W2Al2SO7 (Imm2)

This crystal was modelled from WAlO4 (Cmmm) by replacing 12.5% of the O by S in an ordered pattern.

The geometry is from r2SCAN (our DFT code, 500 eV cutoff) under symmetry constraints. Values from the machine-learned potential PET-OMAD-S follow a separate relaxation.

Computing times, on virtual CPUs of a shared AMD EPYC server
Method | k-points | One run
r2SCAN (our DFT code) | 7×7×7 | 1.8 min on 1 CPU
r2SCAN (our DFT code, second run) | 7×7×7 | 51 s on 1 CPU
HSE06 (VASP) | 6×6×6 | not given
PET-OMAD-S | n/a | under 1 s on 1 CPU
One run is the wall time to compute the 12-atom cell from scratch, at fixed geometry with those k-points, plus any analysis of its bands, orbitals and charges, which differs between methods. HSE06 (VASP) takes its exact exchange from every second k-point along each axis.

The formation energy's elemental references include the S8 molecule.

The crystal is orthorhombic, Imm2 (No. 44), with a = 5.867 Å, b = 6.447 Å, c = 7.106 Å. Its sites are S 2b (1/2, 0, 0.043); O 2a (0, 0, 0.009), 2b (1/2, 0, 0.453), 2a (0, 0, 0.446), 8e (0.249, 0.283, 0.235); Al 4c (0.248, 0, 0.302); W 2b (0, 1/2, 0.239), 2a (0, 0, 0.764). Al has 4 O at 1.78 to 1.89 Å.

At 0 K, r2SCAN finds it unstable, with imaginary vibration at the zone centre (down to 398i cm⁻¹).

Property | r2SCAN | PET-OMAD-S
Formation energy (eV/atom) | −2.205 | n/a
Volume per atom (Å³) | 11.20 | 11.08

It has no band gap in r2SCAN. The hybrid HSE06 in our DFT code has no result, as its relaxation didn't settle in 14 steps.